Relaxed structures: Ni3Fe

Superlattices of Ni3Fe and Ni3Pt were built with (111) interfaces. Each has n planes of Fe and then n of Pt, and n was varied. Each stands free: its atoms and lattice relaxed, so the two kinds of layer share one in-plane lattice. The two pure crystals are given unstrained, in the same structure.

Ni6FePt (Fm-3m), 1 + 1 superlattice, spin-polarized, relaxed in PBE (VASP):
{"group": "Fm-3m", "cell": {"a": 7.209}, "sites": [["Fe", "4b", 0, 0, 0.5], ["Ni", "24d", 0, 0.25, 0.25], ["Pt", "4a", 0, 0, 0]]}
